Relaxed structures: Cu5Zn

Films of Cu5Zn with (10-10) faces were cut to different thicknesses. Each has the bulk's composition, and bare surfaces. Indices refer to the conventional cell of the ordered crystal (P-3m1). On the cubic axes of the simpler crystal in which Cu and Zn aren't told apart, (10-10) is of the type {211}. The in-plane lattice was held at the bulk's, and all atoms relaxed.

Cu5Zn (P-3m1), relaxed in PBEsol (GPAW):
{"group": "P-3m1", "cell": {"a": 2.558, "c": 12.465}, "sites": [["Cu", "1a", 0, 0, 0], ["Cu", "2d", "1/3", "2/3", 0.165], ["Cu", "2d", "1/3", "2/3", 0.6702], ["Zn", "1b", 0, 0, 0.5]]}

The (10-10) surface of Cu5Zn (P-3m1), 4.4 Å film, relaxed in PBEsol (GPAW):
12
Lattice="2.5576 0 0 0 12.4654 0 0 0 16.6835" pbc="T T F"
Cu 0 1.585 6.324
Zn 1.279 5.989 6.909
Cu 0 3.873 7.133
Cu 1.279 12.215 7.294
Cu 0 8.011 7.507
Cu 0 10.352 8.303
Cu 1.279 2.113 8.38
Cu 1.279 4.454 9.177
Cu 0 0.251 9.389
Cu 1.279 8.593 9.551
Zn 0 6.477 9.775
Cu 1.279 10.88 10.36

The (10-10) surface of Cu5Zn (P-3m1), 6.6 Å film, relaxed in PBEsol (GPAW):
18
Lattice="2.5576 0 0 0 12.4654 0 0 0 18.8936" pbc="T T F"
Cu 0 1.955 6.644
Cu 0 8.182 6.757
Zn 1.279 6.065 6.872
Cu 1.279 12.399 7.3
Cu 0 4.123 7.84
Cu 0 10.36 7.983
Cu 1.279 2.072 8.718
Cu 1.279 8.326 8.846
Cu 0 0 9.447
Zn 0 6.233 9.447
Cu 1.279 4.139 10.048
Cu 1.279 10.393 10.176
Cu 0 2.105 10.911
Cu 0 8.342 11.053
Cu 1.279 0.066 11.594
Zn 1.279 6.4 12.022
Cu 0 4.284 12.137
Cu 0 10.51 12.25

The (10-10) surface of Cu5Zn (P-3m1), 8.8 Å film, relaxed in PBEsol (GPAW):
24
Lattice="2.5576 0 0 0 12.4654 0 0 0 21.1037" pbc="T T F"
Cu 0 1.955 6.689
Cu 0 8.164 6.718
Zn 1.279 6.035 6.86
Cu 1.279 12.399 7.318
Cu 0 4.12 7.89
Cu 0 10.359 7.959
Cu 1.279 2.077 8.761
Cu 1.279 8.353 8.795
Zn 0 6.235 9.354
Cu 0 12.445 9.466
Cu 1.279 4.159 10.136
Cu 1.279 10.399 10.19
Cu 0 2.066 10.914
Cu 0 8.307 10.967
Cu 1.279 0.021 11.638
Zn 1.279 6.231 11.75
Cu 0 4.113 12.309
Cu 0 10.388 12.343
Cu 1.279 2.106 13.145
Cu 1.279 8.346 13.214
Cu 0 0.066 13.786
Zn 0 6.431 14.244
Cu 1.279 4.301 14.385
Cu 1.279 10.51 14.414
